Relaxed structures: WSiC2

In WSiC2, one Si atom in 7 was replaced by B, In or Sb. All runs used one cell of 28 atoms, in which the atoms and the lattice relaxed.

B substituting for Si in WSiC2 (R3m), 1 in 7, relaxed in PBEsol (VASP):
{"group": "R3", "cell": {"a": 8.117, "c": 16.825}, "sites": [["B", "3a", 0, 0, 0.0926], ["C", "3a", 0, 0, 0.4219], ["C", "3a", 0, 0, 0.9202], ["C", "9b", 0.0419, 0.8228, 0.0877], ["C", "9b", 0.0427, 0.8024, 0.6038], ["C", "9b", 0.1414, 0.4185, 0.9411], ["C", "9b", 0.1465, 0.4273, 0.4201], ["Si", "9b", 0.0541, 0.8087, 0.7206], ["Si", "9b", 0.1423, 0.4219, 0.0561], ["W", "3a", 0, 0, 0.5488], ["W", "9b", 0.0496, 0.8235, 0.2132], ["W", "9b", 0.1385, 0.4206, 0.5462]]}

In substituting for Si in WSiC2 (R3m), 1 in 7, relaxed in PBEsol (VASP):
{"group": "R3", "cell": {"a": 8.312, "c": 16.693}, "sites": [["C", "3a", 0, 0, 0.3474], ["C", "3a", 0, 0, 0.8505], ["C", "9b", 0.0407, 0.8037, 0.0334], ["C", "9b", 0.0544, 0.7838, 0.524], ["C", "9b", 0.1382, 0.4122, 0.3682], ["C", "9b", 0.1385, 0.432, 0.8497], ["In", "3a", 0, 0, 0.4836], ["Si", "9b", 0.0398, 0.8077, 0.1496], ["Si", "9b", 0.143, 0.433, 0.4842], ["W", "3a", 0, 0, 0.9793], ["W", "9b", 0.0515, 0.825, 0.6443], ["W", "9b", 0.1399, 0.4173, 0.9762]]}

Sb substituting for Si in WSiC2 (R3m), 1 in 7, relaxed in PBEsol (VASP):
{"group": "R3", "cell": {"a": 8.229, "c": 16.995}, "sites": [["C", "3a", 0, 0, 0.3475], ["C", "3a", 0, 0, 0.8509], ["C", "9b", 0.0471, 0.8072, 0.0374], ["C", "9b", 0.0528, 0.7917, 0.5217], ["C", "9b", 0.1386, 0.4293, 0.8504], ["C", "9b", 0.1479, 0.4247, 0.3684], ["Sb", "3a", 0, 0, 0.4782], ["Si", "9b", 0.0414, 0.8099, 0.1501], ["Si", "9b", 0.144, 0.4341, 0.483], ["W", "3a", 0, 0, 0.9761], ["W", "9b", 0.0575, 0.8134, 0.646], ["W", "9b", 0.1326, 0.4137, 0.9756]]}
